Orthorhombic FeGa from first principles

FeGa was modelled from TaB (Cmcm) by replacing B by Ga, then replacing Ta by Fe.

Structure relaxed by r2SCAN in our DFT code. Relaxed separately: the hybrid HSE06 (our DFT code) and PBEsol (our DFT code).

Computing times, on virtual CPUs of a shared AMD EPYC server
Method | k-points | One run
r2SCAN (our DFT code) | 12×12×10 | 2 min on 1 CPU
r2SCAN (GPAW) | 12×12×10 | not given
PBEsol (our DFT code) | 12×12×10 | 76 s on 1 CPU
r2SCAN+rVV10 (our DFT code) | 12×12×10 | 92 s on 1 CPU
HSE06 (our DFT code) | 10×10×8 | 55 s on 8 CPUs
HSE12 (our DFT code) | 10×10×8 | 64 s on 8 CPUs
One run is the wall time to compute the 4-atom cell from scratch, at fixed geometry with those k-points, plus any analysis of its bands, orbitals and charges, which differs between methods.

The cell's proportions changed by 46% as it relaxed. A machine-learned potential finds that this structure, once disturbed, distorts and gains at least 54 meV per atom. r2SCAN tends to overstate a metal's moments. The Fermi velocity is from interpolated bands, which at times puts it 10 to 20% too low. HSE06 tends to make a metal's bands too wide and its moments too large, so a GGA is often nearer to measurement. The density of states is a broadened average over interpolated bands, and can be 20% or more from the value at the Fermi level itself. Bulk FeGa was computed with parallel spins. At its relaxed geometry under PBEsol, the lower of two antiparallel starts ends about 30 meV per magnetic atom lower, so the moment, gap and stability given are not the ground state's. That test may not hold for r2SCAN, which finds much larger moments.

Orthorhombic, Cmcm (No. 63), with a = 2.641 Å, b = 9.432 Å, c = 4.248 Å
Ga 4c (0, 0.411, 1/4)
Fe 4c (0, 0.153, 1/4)

Property | r2SCAN | HSE06 | PBEsol
Formation energy (eV/atom) | 0.051 | 0.014 | −0.028
Spin moment per atom (μB) | 1.16 | 1.34 | 0.91
Volume per atom (Å³) | 13.23 | 14.17 | 12.46
Density of states at E_F (states/eV per atom) | 0.42 | 0.24 | 0.94
Highest phonon at Γ (cm⁻¹) | 280 | 276 | 294
Mean Fermi velocity (10⁵ m/s) | 4.9 | n/a | 2.6

It has no band gap in r2SCAN, and the states at the Fermi level are mainly Fe d. It has none in HSE06 or HSE12 either.

At 0 K, r2SCAN finds no imaginary vibration at the zone centre, though PBEsol finds it unstable against strain. In r2SCAN it is unstable against its elements.